Tetragonal Al2TeSe4 from first principles

The starting structure is a calculated one, made by putting other elements into a structure from the Materials Project or the Crystallography Open Database and relaxing it with the learned potential PET-OMat.

Our DFT code relaxed the cell in r2SCAN, with our DFT code's soft PAW datasets, plane waves to 500 eV, Gaussian smearing of 0.02 eV. That geometry also served for G0W0@HSE06 (VASP). A copy was also relaxed with PBEsol (our DFT code).

Computing times, on virtual CPUs of a shared AMD EPYC server
Method | k-points | One run
r2SCAN (our DFT code) | 5×5×5 | 36 s on 1 CPU
PBEsol (our DFT code) | 5×5×5 | 13 s on 1 CPU
mBJ (VASP) | 5×5×5 | not given
HSE06 (VASP) | 3×3×3 | not given
DD-RSH-CAM (our DFT code) | 3×3×3 | 48 s on 1 CPU
G0W0@HSE06 (VASP) | 3×3×3 | not given
evGW0@r2SCAN (VASP) | 3×3×3 | not given
G0W0+BSE (VASP) | 5×5×5 | not given
One run is the wall time to compute the 7-atom cell from scratch, at fixed geometry with those k-points, plus any analysis of its bands, orbitals and charges, which differs between methods. One run of DD-RSH-CAM (our DFT code) leaves out the run for its permittivity. The time of a method with +BSE in its name includes its semilocal bands and screening, but not the run whose gap it borrows.

The G0W0@HSE06 k-mesh misses a band edge, which was reached by a step of 0.23 eV along the r2SCAN bands. Spin-orbit coupling is left out of the properties listed below, though the crystal holds Te.

Property | r2SCAN | G0W0@HSE06 | PBEsol
Band gap (eV) | 1.71 | 2.75 | 1.38
Formation energy (eV/atom) | −0.726 | n/a | −0.596
Volume per atom (Å³) | 26.92 | n/a | 25.10
Mean static permittivity | 16.7 | n/a | 17.0

In r2SCAN the gap is indirect; the valence edge is mainly Te p and Se p. The self-consistent evGW0@r2SCAN in the program VASP gives a band gap of 2.70 eV. Excitons were added by the Bethe-Salpeter equation (G0W0+BSE, in VASP), on r2SCAN bands moved rigidly to the gap of G0W0@HSE06. In tests, such excitons' binding energies lay 10 to 90% above those of published calculations. The ions are held still. In a polar crystal their screening weakens the real binding, at times severalfold if it is well under 1 eV. The equation's k-mesh and limited bands can put its refractive index 5% off, or 10% near the absorption edge. Too narrow a borrowed gap puts the excitons too low by as much, and an index too high. In G0W0+BSE, the lowest direct exciton's binding energy is 0.41 eV and the mean refractive index at 589 nm is 3.09. The binding energy counts from the smallest direct gap, and that exciton is dark or weak.

At 0 K, r2SCAN finds no imaginary vibration at the zone centre.

The crystal is tetragonal (I4/m). Its primitive cell in JSON:
{"lattice_angstrom": [[0.0, 3.1857, -5.4385], [0.0, 3.1857, 5.4385], [5.4385, -3.1857, 0.0]], "species": ["Al", "Al", "Se", "Se", "Se", "Se", "Te"], "fractional": [[0.75, 0.25, 0.5], [0.25, 0.75, 0.5], [0.1642, 0.3308, 0.495], [0.8358, 0.6692, 0.505], [0.6692, 0.1642, 0.8334], [0.3308, 0.8358, 0.1666], [0.0, 0.0, 0.0]]}